BaSiS3 (C2/m)

BaSiS3 was modelled from BaSiSe3 (C2/m) by replacing Se by S.

We optimised the atoms and lattice with plane-wave HSE06 in our DFT code, keeping the symmetry. We then ran GLLB-SC (GPAW) on the result. For comparison we relaxed it with r2SCAN (our DFT code) and the machine-learned potential PET-OMat-S.

Computing times, on virtual CPUs of a shared AMD EPYC server
Method | k-points | One run
HSE06 (our DFT code) | 4×4×5 | 75 s on 2 CPUs
HSE06 (VASP) | 2×2×3 | not given
r2SCAN (our DFT code) | 4×4×5 | 51 s on 1 CPU
GLLB-SC (GPAW) | 4×4×5 | not given
DD-RSH-CAM (VASP) | 2×2×3 | not given
PET-OMat-S | n/a | under 1 s on 1 CPU
One run is the wall time to compute the 10-atom cell from scratch, at fixed geometry with those k-points, plus any analysis of its bands, orbitals and charges, which differs between methods. One run of DD-RSH-CAM (VASP) leaves out the run for its permittivity. Semilocal runs correct the energies, forces and stresses of HSE06 (VASP) for a coarse k-mesh, and a single run's time leaves them out.

The formation energy's elemental references include the S8 molecule.

The crystal is monoclinic (C2/m). Its primitive cell in fractional coordinates:
a, b, c = 7.151, 7.151, 5.144 Å; α, β, γ = 92.58°, 92.58°, 77.82°
Si 0.6633 0.3367 0
Si 0.3367 0.6633 0
S 0.4004 0.4004 0.212
S 0.5996 0.5996 0.788
S 0.9101 0.3312 0.2293
S 0.0899 0.6688 0.7707
S 0.6688 0.0899 0.7707
S 0.3312 0.9101 0.2293
Ba 0.1874 0.1874 0.746
Ba 0.8126 0.8126 0.254

Si has 4 S at 2.07 to 2.17 Å.

At 0 K, PBEsol in our DFT code finds no imaginary vibration at the zone centre, though PET-OMat-S finds it unstable, with imaginary vibration in a supercell of 80 atoms (down to 38i cm⁻¹).

Property | HSE06 | r2SCAN | PET-OMat-S | GLLB-SC
Band gap (eV) | 3.88 | 3.25 | n/a | 5.11
Formation energy (eV/atom) | −1.482 | −1.575 | −1.337 | n/a
Volume per atom (Å³) | 25.67 | 25.44 | 26.27 | n/a
Bulk modulus (GPa) | n/a | n/a | 28 | n/a
Harmonic-mean electron mass (m_e) | 0.695 | 0.740 | n/a | 0.773
Harmonic-mean hole mass (m_e) | 1.56 | 2.18 | n/a | 1.78

In HSE06 the gap is indirect; the valence edge is mainly S p; the conduction edge is mainly Si s, Si p and S p.